Relaxed structures: Ru2NiAgAl6

In Ru2NiAgAl6, one Al atom in 18 (site 4 of 6) was replaced by Si, Zn or Hg. All runs used one cell of 30 atoms, in which the atoms and the lattice relaxed.

Ru2NiAgAl6 (C2), relaxed in r2SCAN:
{"group": "C2", "cell": {"a": 4.425, "b": 14.148, "c": 4.419, "beta": 90.13}, "sites": [["Ag", "2b", 0, 0.8985, 0.5], ["Al", "2a", 0, 0.0051, 0], ["Al", "2a", 0, 0.1957, 0], ["Al", "2a", 0, 0.8029, 0], ["Al", "2b", 0, 0.3029, 0.5], ["Al", "2b", 0, 0.5033, 0.5], ["Al", "2b", 0, 0.6903, 0.5], ["Ni", "2a", 0, 0.3907, 0], ["Ru", "2a", 0, 0.6044, 0], ["Ru", "2b", 0, 0.1061, 0.5]]}

Ru2NiAgAl6 (C2), relaxed in PBEsol:
{"group": "C2", "cell": {"a": 4.425, "b": 14.088, "c": 4.42, "beta": 90.14}, "sites": [["Ag", "2b", 0, 0.8985, 0.5], ["Al", "2a", 0, 0.0049, 0], ["Al", "2a", 0, 0.1956, 0], ["Al", "2a", 0, 0.8031, 0], ["Al", "2b", 0, 0.303, 0.5], ["Al", "2b", 0, 0.503, 0.5], ["Al", "2b", 0, 0.6904, 0.5], ["Ni", "2a", 0, 0.3911, 0], ["Ru", "2a", 0, 0.6043, 0], ["Ru", "2b", 0, 0.106, 0.5]]}

Si substituting for Al (site 4 of 6) in Ru2NiAgAl6 (C2), 1 in 18, relaxed in r2SCAN:
30
Lattice="-4.4129 -4.4179 0 4.4188 -2.2148 7.0496 -4.4188 2.2148 7.0496" pbc="T T T"
Al -2.212 -2.203 0.03
Al 0.018 -0.032 0.053
Al -2.212 -2.204 2.678
Al -4.41 -4.416 2.759
Al -2.204 -4.42 4.268
Al -4.406 -2.209 4.278
Al 0.002 -2.211 4.277
Al -2.191 -0.019 4.288
Ni -4.342 -4.413 5.549
Ni -0.067 -4.426 5.549
Ni -4.417 0.004 5.504
Ag -6.623 -2.205 5.602
Ag -2.212 -2.244 5.624
Ag 2.216 -2.178 5.624
Al -4.433 -2.175 7.103
Al 0.002 -2.211 7.098
Al -2.203 -0.004 7.08
Si -2.204 -4.42 7.155
Ru -4.375 -4.417 8.488
Ru -0.034 -4.422 8.488
Ru -6.623 -2.205 8.537
Ru -2.205 -2.243 8.52
Ru 2.209 -2.179 8.52
Ru -4.417 0.004 8.517
Al -2.203 -0.003 9.728
Al -2.204 -4.42 9.779
Al -4.418 -2.209 9.809
Al 0.002 -2.211 9.82
Al -2.224 -2.188 11.338
Al -0.008 0.002 11.327

Si substituting for Al (site 4 of 6) in Ru2NiAgAl6 (C2), 1 in 18, relaxed in PBEsol:
30
Lattice="-4.4132 -4.4192 0 4.4209 -2.2173 7.0176 -4.4209 2.2173 7.0176" pbc="T T T"
Al -2.214 -2.202 0.027
Al -4.411 -4.418 2.745
Al -2.212 -2.204 2.664
Al -2.204 -4.422 4.247
Al -4.407 -2.209 4.261
Al 0.003 -2.212 4.26
Al -2.19 -0.02 4.273
Ni -4.335 -4.413 5.531
Ni -0.073 -4.431 5.531
Ni -4.418 0.005 5.486
Ag -6.625 -2.204 5.577
Ag -2.213 -2.248 5.598
Ag 2.218 -2.176 5.598
Al -2.202 -0.005 7.044
Si -2.204 -4.422 7.118
Al -4.433 -2.175 7.067
Al 0.003 -2.212 7.063
Al -4.403 2.185 7.067
Ru -4.374 -4.418 8.449
Ru -0.034 -4.425 8.449
Ru -6.625 -2.204 8.496
Ru -2.205 -2.244 8.48
Ru 2.21 -2.18 8.48
Ru -4.418 0.005 8.477
Al -2.204 -4.422 9.738
Al -2.204 -0.003 9.682
Al -4.418 -2.209 9.762
Al 0.003 -2.212 9.774
Al -2.225 -2.187 11.29
Al -0.008 0.002 11.278

Zn substituting for Al (site 4 of 6) in Ru2NiAgAl6 (C2), 1 in 18, relaxed in r2SCAN:
30
Lattice="-4.4271 -4.4248 0 4.4281 -2.2135 7.069 -4.4281 2.2135 7.069" pbc="T T T"
Al -4.431 -4.419 0.083
Al -2.211 -2.215 0.057
Al -2.214 -2.217 2.699
Al 0.002 -0.001 2.77
Al -2.213 -4.425 4.301
Al -4.436 -2.214 4.278
Al 0 -2.213 4.289
Al -2.222 0.013 4.27
Ni 0.048 -4.422 5.511
Ni -4.428 0.001 5.527
Ni -0.048 -0.003 5.511
Ag -6.641 -2.212 5.644
Ag -2.215 -2.192 5.638
Ag 2.216 -2.233 5.638
Zn -2.213 -4.425 7.054
Al -2.217 0.003 7.126
Al -4.423 -2.218 7.152
Al 0 -2.213 7.155
Ru 0.022 -4.429 8.56
Ru -6.641 -2.212 8.573
Ru -2.216 -2.191 8.586
Ru 2.217 -2.235 8.586
Ru -4.428 0.001 8.55
Ru -0.022 0.003 8.56
Al -2.213 -4.425 9.696
Al -4.43 -2.211 9.839
Al 0 -2.213 9.827
Al -2.213 0.005 9.768
Al -4.419 -4.423 11.347
Al -2.206 -2.226 11.339

Zn substituting for Al (site 4 of 6) in Ru2NiAgAl6 (C2), 1 in 18, relaxed in PBEsol:
30
Lattice="-4.4278 -4.4243 0 4.4288 -2.2131 7.0365 -4.4288 2.2131 7.0365" pbc="T T T"
Al -4.434 -4.416 0.078
Al -2.209 -2.217 0.053
Al -2.214 -2.218 2.689
Al 0.004 -0.001 2.756
Al -2.214 -4.425 4.291
Al -4.438 -2.214 4.26
Al 0 -2.212 4.272
Al -2.222 0.015 4.25
Ni 0.049 -4.421 5.495
Ni -4.428 0.001 5.507
Ni -0.049 -0.004 5.495
Ag -6.642 -2.212 5.618
Ag -2.215 -2.189 5.612
Ag 2.216 -2.236 5.612
Zn -2.214 -4.425 7.019
Al -4.422 -2.22 7.114
Al 0 -2.212 7.117
Al -2.219 0.005 7.09
Ru 0.023 -4.428 8.518
Ru -6.642 -2.212 8.532
Ru -2.217 -2.19 8.544
Ru 2.218 -2.235 8.544
Ru -4.428 0.001 8.511
Ru -0.022 0.003 8.518
Al -2.214 -4.425 9.645
Al -2.214 0.006 9.725
Al -4.432 -2.21 9.793
Al 0 -2.212 9.78
Al -4.418 -4.423 11.296
Al -2.206 -2.227 11.287

Hg substituting for Al (site 4 of 6) in Ru2NiAgAl6 (C2), 1 in 18, relaxed in r2SCAN:
30
Lattice="-4.4532 -4.4635 0 4.4495 -2.2281 7.1006 -4.4495 2.2281 7.1006" pbc="T T T"
Al -2.212 -2.261 0.089
Al 0.008 -0.025 0.102
Al -2.228 -2.232 2.742
Al -0.006 -0.004 2.802
Al -2.228 -4.462 4.289
Al -4.473 -2.24 4.298
Al -0.001 -2.231 4.313
Al -2.264 0.072 4.261
Ni 0.15 -4.449 5.501
Ni -0.152 -0.012 5.501
Ag 2.23 -2.398 5.622
Ag -2.233 -2.063 5.622
Ni -4.451 -0.002 5.556
Ag -6.677 -2.234 5.696
Hg -2.228 -4.462 6.93
Al -4.46 -2.208 7.203
Al -0.001 -2.231 7.191
Al -2.24 0.028 7.19
Ru 0.043 -4.471 8.63
Ru -6.677 -2.234 8.64
Ru -4.451 -0.002 8.619
Ru -0.045 0.01 8.63
Ru 2.228 -2.275 8.653
Ru -2.231 -2.186 8.653
Al -2.228 -4.462 9.714
Al -2.224 -0.001 9.842
Al -4.446 -2.229 9.903
Al -0.001 -2.231 9.866
Al -4.432 -4.457 11.399
Al -2.188 -2.305 11.362

Hg substituting for Al (site 4 of 6) in Ru2NiAgAl6 (C2), 1 in 18, relaxed in PBEsol:
30
Lattice="-4.4525 -4.4608 0 4.4488 -2.2267 7.0684 -4.4488 2.2267 7.0684" pbc="T T T"
Al -2.208 -2.262 0.085
Al 0.004 -0.019 0.096
Al -2.226 -2.232 2.731
Al -0.005 -0.004 2.788
Al -2.264 0.072 4.242
Al -2.227 -4.46 4.278
Al -4.472 -2.238 4.281
Al -0.001 -2.229 4.297
Ni 0.152 -4.446 5.488
Ni -4.45 -0.002 5.536
Ni -0.155 -0.012 5.488
Ag 2.228 -2.395 5.599
Ag -2.231 -2.063 5.599
Ag -6.676 -2.233 5.67
Hg -2.227 -4.46 6.903
Al -4.455 -2.212 7.164
Al -0.001 -2.229 7.152
Al -2.243 0.03 7.153
Ru 0.044 -4.468 8.587
Ru 2.228 -2.274 8.61
Ru -6.676 -2.233 8.6
Ru -2.23 -2.184 8.61
Ru -4.45 -0.002 8.579
Ru -0.047 0.01 8.587
Al -2.227 -4.46 9.661
Al -0.001 -2.229 9.817
Al -2.225 0 9.8
Al -4.446 -2.228 9.856
Al -4.432 -4.454 11.349
Al -2.187 -2.304 11.311
